Relaxed structures: HgZnTe2

In HgZnTe2, one Zn atom in 6 (site 2 of 2) was replaced by Li, Ga or Cd. All runs used one cell of 24 atoms, in which the atoms and the lattice relaxed.

HgZnTe2 (P2), relaxed in r2SCAN:
{"group": "P2", "cell": {"a": 6.361, "b": 6.347, "c": 9.962, "beta": 108.61}, "sites": [["Hg", "1c", 0.5, 0.5, 0], ["Hg", "2e", 0.3304, 0, 0.6607], ["Te", "1b", 0, 0.2803, 0.5], ["Te", "1d", 0.5, 0.7196, 0.5], ["Te", "2e", 0.1447, 0.7543, 0.833], ["Te", "2e", 0.3117, 0.2457, 0.167], ["Zn", "1a", 0, 0, 0], ["Zn", "2e", 0.1644, 0.5, 0.3288]]}

HgZnTe2 (P2), relaxed in PBEsol:
{"group": "P2", "cell": {"a": 6.301, "b": 6.292, "c": 9.881, "beta": 108.59}, "sites": [["Hg", "1c", 0.5, 0.5001, 0], ["Hg", "2e", 0.3305, 0, 0.661], ["Te", "1b", 0, 0.2796, 0.5], ["Te", "1d", 0.5, 0.7203, 0.5], ["Te", "2e", 0.1454, 0.7542, 0.8331], ["Te", "2e", 0.3123, 0.2458, 0.1669], ["Zn", "1a", 0, 0, 0], ["Zn", "2e", 0.1644, 0.5, 0.3289]]}

HgZnTe2 (P2), relaxed in r2SCAN+D3(BJ)-ATM:
{"group": "P2", "cell": {"a": 6.331, "b": 6.318, "c": 9.913, "beta": 108.62}, "sites": [["Hg", "1c", 0.5, 0.5001, 0], ["Hg", "2e", 0.3301, 0, 0.6601], ["Te", "1b", 0, 0.281, 0.5], ["Te", "1d", 0.5, 0.7189, 0.5], ["Te", "2e", 0.1448, 0.7546, 0.833], ["Te", "2e", 0.3118, 0.2454, 0.167], ["Zn", "1a", 0, 0, 0], ["Zn", "2e", 0.1642, 0.5, 0.3284]]}

HgZnTe2 (P2), relaxed in HISS:
{"group": "P2", "cell": {"a": 6.318, "b": 6.309, "c": 9.949, "beta": 108.51}, "sites": [["Hg", "1c", 0.5, 0.4999, 0], ["Hg", "2e", 0.331, 0.9999, 0.662], ["Te", "1b", 0, 0.2763, 0.5], ["Te", "1d", 0.5, 0.7237, 0.5], ["Te", "2e", 0.1473, 0.7537, 0.8332], ["Te", "2e", 0.3142, 0.2464, 0.1669], ["Zn", "1a", 0, 0.0001, 0], ["Zn", "2e", 0.1648, 0.5, 0.3296]]}

HgZnTe2 (P2), relaxed in HSE06:
{"group": "P2", "cell": {"a": 6.362, "b": 6.352, "c": 10.013, "beta": 108.52}, "sites": [["Hg", "1c", 0.5, 0.5001, 0], ["Hg", "2e", 0.3311, 0.0001, 0.6622], ["Te", "1b", 0, 0.2764, 0.5], ["Te", "1d", 0.5, 0.7236, 0.5], ["Te", "2e", 0.147, 0.7535, 0.8331], ["Te", "2e", 0.3139, 0.2465, 0.1668], ["Zn", "1a", 0, 0, 0], ["Zn", "2e", 0.1649, 0.5, 0.3298]]}

Li substituting for Zn (site 2 of 2) in HgZnTe2 (P2), 1 in 6, relaxed in r2SCAN:
24
Lattice="6.3302 -0.0141 -6.3316 -6.3263 0.015 -6.3277 -3.186 9.5194 0.0003" pbc="T T T"
Zn -0.024 0.021 -12.626
Te -1.471 1.59 -11.075
Te -1.719 7.925 -11.115
Hg 3.166 -0.007 -9.454
Zn -0.035 3.16 -9.518
Zn -3.173 6.385 -9.498
Te -1.59 4.777 -8.078
Te -4.846 1.554 -7.883
Te 1.43 1.633 -7.916
Te -4.631 7.913 -7.879
Te 1.702 7.978 -7.867
Zn 0.026 0.026 -6.361
Hg -3.198 3.249 -6.302
Hg 3.199 3.238 -6.342
Hg -6.354 6.207 -6.326
Hg -0.008 6.387 -6.319
Te -1.445 1.587 -4.784
Te -1.759 7.966 -4.817
Te -4.772 4.745 -4.554
Te 1.564 4.751 -4.584
Hg -0.03 9.434 -3.192
Zn 0.026 3.086 -3.135
Li -3.171 6.402 -3.143
Te -1.559 4.706 -1.801

Li substituting for Zn (site 2 of 2) in HgZnTe2 (P2), 1 in 6, relaxed in PBEsol:
24
Lattice="6.2731 -0.0079 -6.27 -6.2678 0.0098 -6.2647 -3.1484 9.4356 -0.0001" pbc="T T T"
Zn -0.022 0.02 -12.503
Te -1.459 1.577 -10.963
Te -1.69 7.855 -11.006
Hg 3.139 -0.002 -9.37
Zn -0.028 3.138 -9.427
Zn -3.137 6.328 -9.406
Te -1.569 4.736 -7.992
Te -4.797 1.538 -7.802
Te 1.424 1.619 -7.839
Te -4.586 7.841 -7.8
Te 1.695 7.907 -7.795
Zn 0.027 0.023 -6.3
Hg 3.168 3.207 -6.281
Hg -6.286 6.154 -6.267
Hg -0.001 6.331 -6.261
Hg -3.164 3.215 -6.243
Te -1.738 7.89 -4.76
Te -1.432 1.572 -4.736
Te -4.714 4.709 -4.504
Te 1.552 4.712 -4.541
Hg -0.021 9.361 -3.161
Zn 0.029 3.064 -3.105
Li -3.136 6.346 -3.111
Te -1.547 4.669 -1.781

Li substituting for Zn (site 2 of 2) in HgZnTe2 (P2), 1 in 6, relaxed in r2SCAN+D3(BJ)-ATM:
24
Lattice="6.3006 -0.0099 -6.2982 -6.2965 0.0114 -6.2942 -3.1653 9.4666 -0.0001" pbc="T T T"
Zn -0.022 0.022 -12.561
Te -1.705 7.882 -11.057
Te -1.465 1.581 -11.017
Zn -0.032 3.141 -9.469
Zn -3.153 6.352 -9.449
Hg -0.01 9.459 -9.406
Te -1.578 4.751 -8.036
Te 1.426 1.624 -7.872
Te -4.821 1.545 -7.838
Te -4.605 7.868 -7.834
Te 1.706 7.931 -7.827
Zn 0.025 0.025 -6.328
Hg -3.182 3.237 -6.268
Hg 3.185 3.228 -6.311
Hg -6.321 6.165 -6.295
Hg -0.001 6.351 -6.288
Te -1.438 1.579 -4.761
Te -1.752 7.916 -4.788
Te 1.559 4.726 -4.555
Te -4.743 4.725 -4.519
Hg -0.025 9.382 -3.178
Zn 0.028 3.068 -3.12
Li -3.152 6.368 -3.128
Te -1.553 4.685 -1.799

Ga substituting for Zn (site 2 of 2) in HgZnTe2 (P2), 1 in 6, relaxed in r2SCAN:
24
Lattice="6.4469 -0.0006 -6.4243 -6.3858 0.0103 -6.3631 -3.2164 9.4423 0.0083" pbc="T T T"
Te -1.376 1.585 -11.226
Te -1.723 7.858 -11.211
Zn 0.049 3.105 -9.571
Zn -3.173 6.332 -9.58
Hg -3.133 0.103 -9.538
Te -1.571 4.714 -8.206
Te 1.491 1.569 -7.955
Te -4.627 7.869 -7.966
Te 1.727 7.866 -7.981
Te -4.94 1.589 -7.922
Hg -3.138 3.197 -6.402
Hg 3.213 3.187 -6.373
Hg 0.018 6.209 -6.396
Hg -6.386 6.329 -6.371
Zn -3.193 9.432 -6.385
Te -1.431 1.565 -4.823
Te -1.687 7.878 -4.824
Te -4.796 4.705 -4.603
Te 1.612 4.707 -4.598
Hg -3.228 0.055 -3.217
Zn 0.017 3.099 -3.212
Ga -3.194 6.354 -3.188
Te -1.599 4.696 -1.773
Zn -3.211 9.425 0.001

Ga substituting for Zn (site 2 of 2) in HgZnTe2 (P2), 1 in 6, relaxed in PBEsol:
24
Lattice="6.3524 -0.0114 -6.3374 -6.3465 0.0095 -6.3315 -3.1902 9.38 0.0029" pbc="T T T"
Zn 0.006 -0.001 -12.659
Te -1.433 1.569 -11.102
Te -1.747 7.81 -11.113
Hg -3.163 0.046 -9.466
Hg 3.137 0.027 -9.524
Zn 0.001 3.081 -9.482
Zn -3.184 6.298 -9.5
Te -1.598 4.685 -8.132
Te -4.911 1.574 -7.874
Te 1.44 1.566 -7.877
Te -4.622 7.824 -7.902
Te 1.67 7.83 -7.882
Hg 3.16 3.145 -6.306
Hg -3.132 3.15 -6.35
Hg -0.004 6.134 -6.339
Hg -6.354 6.263 -6.336
Zn -3.203 9.378 -6.331
Te -1.441 1.557 -4.767
Te -1.688 7.83 -4.807
Te -4.781 4.667 -4.604
Te 1.589 4.678 -4.551
Zn 0.01 3.076 -3.175
Ga -3.185 6.299 -3.173
Te -1.58 4.667 -1.749

Ga substituting for Zn (site 2 of 2) in HgZnTe2 (P2), 1 in 6, relaxed in r2SCAN+D3(BJ)-ATM:
24
Lattice="6.4189 0.0011 -6.3971 -6.3561 0.0104 -6.3342 -3.2008 9.3933 0.0074" pbc="T T T"
Te -1.371 1.576 -11.181
Te -1.714 7.814 -11.164
Hg -3.119 0.114 -9.491
Zn 0.052 3.083 -9.53
Zn -3.157 6.297 -9.538
Te -1.56 4.689 -8.173
Te -4.919 1.582 -7.881
Te 1.491 1.563 -7.92
Te -4.604 7.829 -7.935
Te 1.715 7.824 -7.944
Hg -3.12 3.189 -6.371
Hg 0.018 6.174 -6.363
Zn -3.176 9.385 -6.362
Hg 3.206 3.186 -6.349
Hg -6.352 6.302 -6.344
Te -1.427 1.551 -4.804
Te -1.675 7.84 -4.806
Te -4.772 4.684 -4.58
Te 1.605 4.678 -4.575
Hg -3.216 0.051 -3.202
Zn 0.015 3.073 -3.198
Ga -3.178 6.33 -3.175
Te -1.589 4.675 -1.772
Zn -3.199 9.371 0.001

Ga substituting for Zn (site 2 of 2) in HgZnTe2 (P2), 1 in 6, relaxed in HSE06:
24
Lattice="6.4149 -0.0049 -6.3979 -6.4027 -0.0151 -6.3857 -3.1969 9.5227 0.018" pbc="T T T"
Zn -3.182 9.501 -12.756
Te -1.449 1.581 -11.207
Te -1.717 7.912 -11.189
Hg -3.168 0.024 -9.564
Zn 0.005 3.127 -9.575
Zn -3.195 6.369 -9.573
Te -1.597 4.743 -8.156
Te -4.934 1.563 -7.958
Te 1.476 1.588 -7.957
Te -4.65 7.922 -7.948
Te 1.706 7.938 -7.938
Zn -0.001 -0.006 -6.398
Hg -3.176 3.167 -6.411
Hg 3.185 3.194 -6.37
Hg -6.4 6.341 -6.383
Hg 0.003 6.252 -6.386
Te -1.46 1.575 -4.811
Te -1.677 7.94 -4.816
Te -4.802 4.73 -4.647
Te 1.612 4.756 -4.607
Hg -3.235 0.028 -3.215
Zn 0.013 3.129 -3.206
Ga -3.197 6.376 -3.185
Te -1.577 4.735 -1.729

Cd substituting for Zn (site 2 of 2) in HgZnTe2 (P2), 1 in 6, relaxed in r2SCAN:
24
Lattice="6.3942 -0.0009 -6.3784 -6.3943 0.001 -6.3786 -3.1985 9.5174 -0.0002" pbc="T T T"
Zn -0.001 0.028 -12.72
Te -1.463 1.59 -11.158
Te -1.741 7.929 -11.189
Hg 3.159 0.041 -9.58
Zn -0.035 3.148 -9.571
Zn -3.199 6.388 -9.567
Hg -6.359 9.493 -9.556
Te -1.608 4.767 -8.159
Te -4.917 1.542 -7.956
Te 1.438 1.635 -7.965
Te -4.648 7.916 -7.935
Te 1.65 8.033 -7.867
Zn -0.001 0.038 -6.416
Hg -3.19 3.187 -6.411
Hg -6.403 6.297 -6.377
Hg 0.006 6.261 -6.376
Hg 3.191 3.194 -6.35
Te -1.664 8.022 -4.903
Te -1.455 1.587 -4.815
Te -4.853 4.678 -4.666
Te 1.599 4.751 -4.587
Zn 0.035 3.089 -3.187
Cd -3.197 6.416 -3.186
Te -1.531 4.662 -1.726

Cd substituting for Zn (site 2 of 2) in HgZnTe2 (P2), 1 in 6, relaxed in PBEsol:
24
Lattice="6.3343 -0.0009 -6.3243 -6.3333 0.0007 -6.3233 -3.1681 9.4369 0.0004" pbc="T T T"
Zn 0.004 0.028 -12.611
Te -1.451 1.577 -11.063
Te -1.718 7.861 -11.092
Hg 3.132 0.037 -9.497
Zn -0.034 3.122 -9.486
Zn -3.168 6.332 -9.486
Hg -6.299 9.415 -9.473
Te -1.592 4.727 -8.084
Te -4.866 1.531 -7.888
Te 1.43 1.618 -7.897
Te -4.608 7.849 -7.868
Te 1.636 7.963 -7.802
Zn -0.003 0.037 -6.361
Hg -3.159 3.158 -6.353
Hg 3.16 3.166 -6.297
Hg -6.34 6.246 -6.322
Hg 0.005 6.215 -6.321
Te -1.648 7.952 -4.856
Te -1.446 1.572 -4.772
Te -4.805 4.64 -4.627
Te 1.584 4.711 -4.554
Zn 0.035 3.066 -3.163
Cd -3.166 6.358 -3.157
Te -1.517 4.624 -1.708

Cd substituting for Zn (site 2 of 2) in HgZnTe2 (P2), 1 in 6, relaxed in r2SCAN+D3(BJ)-ATM:
24
Lattice="6.3634 -0.001 -6.3478 -6.3637 0.0012 -6.3481 -3.1834 9.4696 -0.0002" pbc="T T T"
Zn -0.001 0.029 -12.659
Te -1.457 1.583 -11.105
Te -1.733 7.889 -11.137
Hg 3.143 0.041 -9.535
Zn -0.036 3.132 -9.525
Zn -3.184 6.36 -9.522
Hg -6.328 9.443 -9.509
Te -1.601 4.744 -8.124
Te -4.892 1.533 -7.917
Te 1.431 1.628 -7.926
Te -4.627 7.876 -7.894
Te 1.639 7.994 -7.826
Zn -0.001 0.039 -6.386
Hg -3.175 3.174 -6.38
Hg 3.175 3.18 -6.319
Hg 0.007 6.22 -6.344
Hg -6.374 6.261 -6.347
Te -1.654 7.982 -4.883
Te -1.449 1.579 -4.793
Te -4.829 4.656 -4.64
Te 1.593 4.726 -4.561
Zn 0.036 3.07 -3.172
Cd -3.182 6.391 -3.169
Te -1.524 4.638 -1.722

Cd substituting for Zn (site 2 of 2) in HgZnTe2 (P2), 1 in 6, relaxed in HISS:
24
Lattice="6.3505 -0.0004 -6.3399 -6.35 0.0006 -6.3394 -3.1758 9.5004 0" pbc="T T T"
Zn 0.002 0.027 -12.646
Te -1.467 1.587 -11.088
Te -1.711 7.916 -11.114
Hg 3.144 0.036 -9.518
Zn -0.032 3.148 -9.51
Zn -3.175 6.366 -9.509
Hg -6.32 9.481 -9.503
Te -1.595 4.758 -8.083
Te -4.868 1.543 -7.912
Te 1.447 1.625 -7.918
Te -4.632 7.906 -7.895
Te 1.636 8.011 -7.831
Zn -0.002 0.034 -6.373
Hg -3.169 3.173 -6.369
Hg 3.17 3.179 -6.314
Hg -6.354 6.304 -6.339
Hg 0.005 6.271 -6.339
Te -1.646 7.999 -4.859
Te -1.463 1.584 -4.78
Te -4.82 4.674 -4.659
Te 1.588 4.745 -4.588
Zn 0.032 3.098 -3.169
Cd -3.175 6.383 -3.167
Te -1.521 4.661 -1.69

Cd substituting for Zn (site 2 of 2) in HgZnTe2 (P2), 1 in 6, relaxed in HSE06:
24
Lattice="6.3942 -0.0003 -6.3824 -6.3938 0.0005 -6.382 -3.1976 9.5613 0" pbc="T T T"
Zn 0.002 0.026 -12.731
Te -1.475 1.597 -11.163
Te -1.724 7.967 -11.188
Hg 3.165 0.036 -9.582
Zn -0.032 3.168 -9.574
Zn -3.197 6.406 -9.574
Hg -6.363 9.543 -9.566
Te -1.606 4.788 -8.137
Te -4.903 1.554 -7.965
Te 1.455 1.635 -7.971
Te -4.663 7.957 -7.949
Te 1.649 8.062 -7.885
Zn -0.002 0.034 -6.416
Hg -3.191 3.193 -6.411
Hg 3.191 3.199 -6.356
Hg -6.398 6.343 -6.381
Hg 0.005 6.314 -6.381
Te -1.659 8.05 -4.889
Te -1.472 1.594 -4.812
Te -4.852 4.704 -4.689
Te 1.599 4.775 -4.618
Zn 0.032 3.118 -3.191
Cd -3.197 6.424 -3.188
Te -1.533 4.691 -1.702
